Relaxed structures: ZnSiAs2

In ZnSiAs2, every Zn atom was replaced by Be or Mg. Each began in the structure of ZnSiAs2, and the atoms and the lattice relaxed within its symmetry.

ZnSiAs2 (I-42d), relaxed in PBEsol+D3(BJ) (GPAW):
{"group": "I-42d", "cell": {"a": 5.539, "c": 10.825}, "sites": [["As", "8d", 0.2407, 0.75, 0.625], ["Si", "4b", 0, 0, 0.5], ["Zn", "4a", 0, 0, 0]]}

BeSiAs2 (I-42d), relaxed in PBEsol+D3(BJ) (GPAW):
{"group": "I-42d", "cell": {"a": 5.274, "c": 10.54}, "sites": [["As", "8d", 0.2289, 0.75, 0.125], ["Be", "4a", 0, 0, 0], ["Si", "4b", 0, 0, 0.5]]}
